Monoclinic Hf2WAlGa2 from first principles

This crystal was derived from Hf2WAl3 (R-3m) by replacing 66.7% of the Al by Ga in an ordered pattern.

The DFT code relaxed the cell in r2SCAN, with the DFT code's soft PAW datasets, plane waves to 500 eV, Gaussian smearing of 0.1 eV. A copy was also relaxed with the hybrid HSE06 and PBEsol.

Computing times, on virtual CPUs of a shared AMD EPYC server
Method | k-points | One run
r2SCAN | 9×9×9 | 1.9 min on 1 CPU
PBEsol | 9×9×9 | 73 s on 1 CPU
HSE06 | 7×7×7 | 63 s on 6 CPUs
One run is the wall time to compute the 6-atom cell from scratch, at fixed geometry with those k-points, plus any analysis of its bands, orbitals and charges, which differs between methods.

HSE06 tends to make a metal's bands too wide and its moments too large, so a GGA is often nearer to measurement. The density of states is a broadened average over interpolated bands, and can be 20% or more from the value at the Fermi level itself.

The crystal is monoclinic (C2/m). Its primitive cell in extended XYZ format, in Å:
6
Lattice="2.6116 1.5143 4.3398 -2.6105 1.5071 4.3416 -0.0057 -3.0189 4.3398" pbc="T T T"
Ga -0.003 -1.509 2.17
Ga 1.306 0.757 2.17
Al -1.305 0.754 2.171
Hf -0.008 0.004 4.823
Hf 0.003 -0.002 8.198
W 0 0 0

Property | Method and value
Formation energy (eV/atom) | r2SCAN gives −0.391, HSE06 gives −0.390, PBEsol gives −0.366
Volume per atom (Å³) | r2SCAN gives 17.11, HSE06 gives 17.23, PBEsol gives 16.87
Bulk modulus (GPa) | r2SCAN gives 158, HSE06 gives 157, PBEsol gives 156
Density of states within 0.4 eV of E_F (states/eV per atom) | r2SCAN gives 0.50, HSE06 gives 0.42, PBEsol gives 0.57
Shear modulus (GPa) | r2SCAN gives 99, HSE06 gives 98, PBEsol gives 94
Debye temperature from elasticity (K) | r2SCAN gives 377, HSE06 gives 375, PBEsol gives 366

It has no band gap in r2SCAN, and the states at the Fermi level are mainly Hf d and W d. It has none in HSE06 either.

At 0 K, PBEsol finds no imaginary vibration at the zone centre. Its r2SCAN energy of mixing from Hf2WAl3 and Hf2WGa3 in the R-3m structure is −10 meV/atom.